Relaxed structures: Fe2PBr

Sheets with different numbers of (001) layers were taken from layered Fe2PBr, stacked as in the bulk. Each sheet stands free in vacuum, and its atoms and in-plane lattice relaxed.

A sheet of Fe2PBr (P4mm), 1 layer, spin-polarized, relaxed in rev-vdW-DF2 (VASP):
4
Lattice="3.4851 0 0 0 3.4851 0 0 0 16.2999" pbc="T T F"
P 0 0 6.47
Fe 1.743 0 7.955
Fe 0 1.743 7.955
Br 1.743 1.743 9.853

A sheet of Fe2PBr (P4mm), 2 layers, spin-polarized, relaxed in rev-vdW-DF2 (VASP):
8
Lattice="3.4884 0 0 0 3.4884 0 0 0 22.1009" pbc="T T F"
P 0 0 6.496
Fe 1.744 0 7.959
Fe 0 1.744 7.959
Br 1.744 1.744 9.794
P 0 0 12.285
Fe 1.744 0 13.765
Fe 0 1.744 13.765
Br 1.744 1.744 15.645

A sheet of Fe2PBr (P4mm), 3 layers, spin-polarized, relaxed in rev-vdW-DF2 (VASP):
12
Lattice="3.4883 0 0 0 3.4883 0 0 0 27.902" pbc="T T F"
P 0 0 6.498
Fe 1.744 0 7.962
Fe 0 1.744 7.962
Br 1.744 1.744 9.801
P 0 0 12.296
Fe 1.744 0 13.76
Fe 0 1.744 13.76
Br 1.744 1.744 15.585
P 0 0 18.09
Fe 1.744 0 19.571
Fe 0 1.744 19.571
Br 1.744 1.744 21.453

A sheet of Fe2PBr (P4mm), 4 layers, spin-polarized, relaxed in rev-vdW-DF2 (VASP):
16
Lattice="3.489 0 0 0 3.489 0 0 0 33.703" pbc="T T F"
P 0 0 6.48
Fe 1.745 0 7.946
Fe 0 1.745 7.946
Br 1.745 1.745 9.793
P 0 0 12.3
Fe 1.745 0 13.762
Fe 0 1.745 13.762
Br 1.745 1.745 15.591
P 0 0 18.099
Fe 1.745 0 19.564
Fe 0 1.745 19.564
Br 1.745 1.745 21.392
P 0 0 23.908
Fe 1.745 0 25.388
Fe 0 1.745 25.388
Br 1.745 1.745 27.27
